Relaxed structures: Co5Ni

One point defect at a time was put into Co5Ni: Co vacancy (next to 10 Co and 2 Ni); Ni vacancy. The perfect cell has 36 atoms. Its lattice was held, and the atoms relaxed.

Co5Ni (P-62m), spin-polarized, relaxed in PBEsol:
{"group": "P-62m", "cell": {"a": 4.257, "c": 3.962}, "sites": [["Co", "2c", "1/3", "2/3", 0], ["Co", "3g", 0, 0.3338, 0.5], ["Ni", "1a", 0, 0, 0]]}

A neutral Co vacancy (next to 10 Co and 2 Ni) in Co5Ni (P-62m), 36-atom cell, spin-polarized, relaxed in PBEsol:
{"group": "Amm2", "cell": {"a": 7.924, "b": 7.374, "c": 12.772}, "sites": [["Co", "2a", 0, 0, 0.1107], ["Co", "2a", 0, 0, 0.4446], ["Co", "2a", 0, 0, 0.7784], ["Co", "2b", 0.5, 0, 0.4441], ["Co", "2b", 0.5, 0, 0.7781], ["Co", "4d", 0, 0.1658, 0.945], ["Co", "4d", 0, 0.1669, 0.2769], ["Co", "4d", 0, 0.1675, 0.6118], ["Co", "4e", 0.5, 0.1659, 0.275], ["Co", "4e", 0.5, 0.1659, 0.9448], ["Co", "4e", 0.5, 0.1677, 0.6111], ["Co", "8f", 0.25, 0.1667, 0.8337], ["Co", "8f", 0.2503, 0.1674, 0.5002], ["Co", "8f", 0.2518, 0.1644, 0.1662], ["Ni", "4c", 0.2503, 0, 0.6667], ["Ni", "4c", 0.2505, 0, 0.3333], ["Ni", "4c", 0.2527, 0, 0.0016]]}

A neutral Ni vacancy in Co5Ni (P-62m), 36-atom cell, spin-polarized, relaxed in PBEsol:
{"group": "P-6m2", "cell": {"a": 7.374, "c": 7.924}, "sites": [["Co", "6l", 0.0002, 0.3322, 0], ["Co", "6m", 0.3328, 0.0008, 0.5], ["Co", "6n", 0.2186, 0.1093, 0.2466], ["Co", "6n", 0.2217, 0.4434, 0.2499], ["Co", "6n", 0.5553, 0.1107, 0.2503], ["Ni", "1b", 0, 0, 0.5], ["Ni", "1c", "1/3", "2/3", 0], ["Ni", "1d", "1/3", "2/3", 0.5], ["Ni", "1e", "2/3", "1/3", 0], ["Ni", "1f", "2/3", "1/3", 0.5]]}
